Relaxed structures: TiO2

In TiO2, every Ti atom was replaced by C, Ge or Sn. Each began in the structure of TiO2, and the atoms and the lattice relaxed within its symmetry.

SnO2 (C2221), held on the lattice of TiO2, relaxed in PBE:
{"group": "C222_1", "cell": {"a": 5.938, "b": 10.285, "c": 9.683}, "sites": [["O", "4a", 0.2318, 0.5, 0], ["O", "4b", 0, 0.3578, 0.25], ["O", "8c", 0.1646, 0.2973, 0.5588], ["Sn", "8c", 0.0963, 0.335, 0.0603]]}
